Relaxed structures: GaAlN2

A uniaxial stress strained GaAlN2 along [0001]. Positive strain is tensile. The atoms and the rest of the lattice relaxed, so that the only stress is the imposed one.

GaAlN2 (P3m1), -1.5% uniaxial strain along [0001], relaxed in PBE (VASP):
{"group": "P3m1", "cell": {"a": 3.181, "c": 20.252}, "sites": [["Al", "1a", 0, 0, 0.1248], ["Al", "1a", 0, 0, 0.375], ["Al", "1a", 0, 0, 0.8747], ["Al", "1c", "2/3", "1/3", 0.4963], ["Ga", "1a", 0, 0, 0.6216], ["Ga", "1c", "2/3", "1/3", 0.0003], ["Ga", "1c", "2/3", "1/3", 0.2504], ["Ga", "1c", "2/3", "1/3", 0.7501], ["N", "1a", 0, 0, 0.2185], ["N", "1a", 0, 0, 0.4686], ["N", "1a", 0, 0, 0.7187], ["N", "1a", 0, 0, 0.9684], ["N", "1c", "2/3", "1/3", 0.0976], ["N", "1c", "2/3", "1/3", 0.3477], ["N", "1c", "2/3", "1/3", 0.5899], ["N", "1c", "2/3", "1/3", 0.8475]]}

GaAlN2 (P3m1), -0.75% uniaxial strain along [0001], relaxed in PBE (VASP):
{"group": "P3m1", "cell": {"a": 3.177, "c": 20.406}, "sites": [["Al", "1a", 0, 0, 0.125], ["Al", "1a", 0, 0, 0.3752], ["Al", "1a", 0, 0, 0.8749], ["Al", "1c", "2/3", "1/3", 0.4966], ["Ga", "1a", 0, 0, 0.6219], ["Ga", "1c", "2/3", "1/3", 0.0005], ["Ga", "1c", "2/3", "1/3", 0.2506], ["Ga", "1c", "2/3", "1/3", 0.7503], ["N", "1a", 0, 0, 0.2182], ["N", "1a", 0, 0, 0.4684], ["N", "1a", 0, 0, 0.7185], ["N", "1a", 0, 0, 0.9681], ["N", "1c", "2/3", "1/3", 0.0974], ["N", "1c", "2/3", "1/3", 0.3474], ["N", "1c", "2/3", "1/3", 0.5897], ["N", "1c", "2/3", "1/3", 0.8473]]}

GaAlN2 (P3m1), +0.75% uniaxial strain along [0001], relaxed in PBE (VASP):
{"group": "P3m1", "cell": {"a": 3.168, "c": 20.715}, "sites": [["Al", "1a", 0, 0, 0.1254], ["Al", "1a", 0, 0, 0.3756], ["Al", "1a", 0, 0, 0.8753], ["Al", "1c", "2/3", "1/3", 0.497], ["Ga", "1a", 0, 0, 0.6223], ["Ga", "1c", "2/3", "1/3", 0.0008], ["Ga", "1c", "2/3", "1/3", 0.2509], ["Ga", "1c", "2/3", "1/3", 0.7507], ["N", "1a", 0, 0, 0.2178], ["N", "1a", 0, 0, 0.468], ["N", "1a", 0, 0, 0.7182], ["N", "1a", 0, 0, 0.9678], ["N", "1c", "2/3", "1/3", 0.097], ["N", "1c", "2/3", "1/3", 0.3471], ["N", "1c", "2/3", "1/3", 0.5894], ["N", "1c", "2/3", "1/3", 0.8469]]}

GaAlN2 (P3m1), +1.5% uniaxial strain along [0001], relaxed in PBE (VASP):
{"group": "P3m1", "cell": {"a": 3.164, "c": 20.869}, "sites": [["Al", "1a", 0, 0, 0.1255], ["Al", "1a", 0, 0, 0.3757], ["Al", "1a", 0, 0, 0.8754], ["Al", "1c", "2/3", "1/3", 0.4971], ["Ga", "1a", 0, 0, 0.6225], ["Ga", "1c", "2/3", "1/3", 0.001], ["Ga", "1c", "2/3", "1/3", 0.251], ["Ga", "1c", "2/3", "1/3", 0.7508], ["N", "1a", 0, 0, 0.2177], ["N", "1a", 0, 0, 0.4679], ["N", "1a", 0, 0, 0.718], ["N", "1a", 0, 0, 0.9676], ["N", "1c", "2/3", "1/3", 0.0969], ["N", "1c", "2/3", "1/3", 0.3469], ["N", "1c", "2/3", "1/3", 0.5892], ["N", "1c", "2/3", "1/3", 0.8468]]}

GaAlN2 (P3m1), +1.5% uniaxial strain along [0001], other dimensions held, relaxed in PBE (VASP):
{"group": "P3m1", "cell": {"a": 3.172, "c": 20.869}, "sites": [["Al", "1a", 0, 0, 0.1255], ["Al", "1a", 0, 0, 0.3757], ["Al", "1a", 0, 0, 0.8754], ["Al", "1c", "2/3", "1/3", 0.4971], ["Ga", "1a", 0, 0, 0.6224], ["Ga", "1c", "2/3", "1/3", 0.0009], ["Ga", "1c", "2/3", "1/3", 0.251], ["Ga", "1c", "2/3", "1/3", 0.7508], ["N", "1a", 0, 0, 0.2177], ["N", "1a", 0, 0, 0.4679], ["N", "1a", 0, 0, 0.7181], ["N", "1a", 0, 0, 0.9676], ["N", "1c", "2/3", "1/3", 0.0969], ["N", "1c", "2/3", "1/3", 0.347], ["N", "1c", "2/3", "1/3", 0.5893], ["N", "1c", "2/3", "1/3", 0.8468]]}
